Relaxed structures: TlGaPAs

The amount of Si in TlGaPAs was varied, by putting it in place of one Ga atom in cells of 32 and 16 atoms. In each cell the atoms and the lattice relaxed.

TlGaPAs (Pmm2), relaxed in WC (SIESTA):
{"group": "Pmm2", "cell": {"a": 4.109, "b": 4.151, "c": 5.922}, "sites": [["As", "1d", 0.5, 0.5, 0.9723], ["Ga", "1c", 0.5, 0, 0.7423], ["P", "1a", 0, 0, 0.5257], ["Tl", "1b", 0, 0.5, 0.2597]]}

Si substituting for Ga in TlGaPAs (Pmm2), 12.5% Si, relaxed in PBEsol (Quantum ESPRESSO):
{"group": "Fmm2", "cell": {"a": 16.258, "b": 16.47, "c": 11.865}, "sites": [["As", "8c", 0, 0.1209, 0.6085], ["As", "8c", 0, 0.1266, 0.1084], ["As", "16e", 0.2496, 0.1252, 0.1116], ["Ga", "4a", 0, 0, 0.9959], ["Ga", "8b", 0.25, 0.25, 0.4958], ["Ga", "8c", 0, 0.2481, 0.4929], ["Ga", "8d", 0.2475, 0, 0.499], ["P", "8d", 0.1192, 0, 0.3907], ["P", "8d", 0.1268, 0, 0.8903], ["P", "16e", 0.1251, 0.2497, 0.8872], ["Si", "4a", 0, 0, 0.4961], ["Tl", "16e", 0.1232, 0.1258, 0.2547], ["Tl", "16e", 0.1261, 0.1233, 0.7558]]}

Si substituting for Ga in TlGaPAs (Pmm2), 12.5% Si, relaxed in WC (SIESTA):
{"group": "Fmm2", "cell": {"a": 16.363, "b": 16.571, "c": 11.949}, "sites": [["As", "8c", 0, 0.1206, 0.6082], ["As", "8c", 0, 0.1267, 0.1082], ["As", "16e", 0.2495, 0.1253, 0.1117], ["Ga", "4a", 0, 0, 0.996], ["Ga", "8b", 0.25, 0.25, 0.496], ["Ga", "8c", 0, 0.2479, 0.493], ["Ga", "8d", 0.2475, 0, 0.4993], ["P", "8d", 0.119, 0, 0.391], ["P", "8d", 0.1268, 0, 0.8904], ["P", "16e", 0.1252, 0.2496, 0.8873], ["Si", "4a", 0, 0, 0.496], ["Tl", "16e", 0.123, 0.1258, 0.2547], ["Tl", "16e", 0.126, 0.1233, 0.7554]]}

Si substituting for Ga in TlGaPAs (Pmm2), 25% Si, relaxed in PBEsol (Quantum ESPRESSO):
16
Lattice="8.204 0 0 0 -8.2171 0 -4.102 -4.1086 -5.9048" pbc="T T T"
Tl -0.031 -10.249 -4.371
Tl 4.133 -10.249 -4.371
Tl -0.031 -6.185 -4.371
Tl 4.133 -6.185 -4.371
P 0.006 -8.217 -2.78
P 4.096 -8.217 -2.78
P -0.061 -4.109 -2.759
P 4.163 -4.109 -2.759
Ga 6.153 -8.217 -1.561
Ga 2.051 -8.217 -1.53
Ga 2.051 -4.109 -1.518
Si 6.153 -4.109 -1.542
As 2.051 -6.168 -0.177
As 6.153 -6.121 -0.181
As 6.153 -2.096 -0.181
As 2.051 -2.05 -0.177

Si substituting for Ga in TlGaPAs (Pmm2), 25% Si, relaxed in WC (SIESTA):
16
Lattice="8.255 0 0 0 -8.2721 0 -4.1275 -4.1361 -5.943" pbc="T T T"
Tl -0.03 -10.321 -4.401
Tl 4.158 -10.321 -4.401
Tl -0.03 -6.223 -4.401
Tl 4.158 -6.223 -4.401
P 0.006 -8.272 -2.8
P 4.121 -8.272 -2.8
P -0.063 -4.136 -2.771
P 4.19 -4.136 -2.771
Ga 6.191 -8.272 -1.567
Si 6.191 -4.136 -1.554
Ga 2.064 -8.272 -1.535
Ga 2.064 -4.136 -1.526
As 2.064 -6.208 -0.178
As 6.191 -6.158 -0.186
As 2.064 -2.064 -0.178
As 6.191 -2.114 -0.186
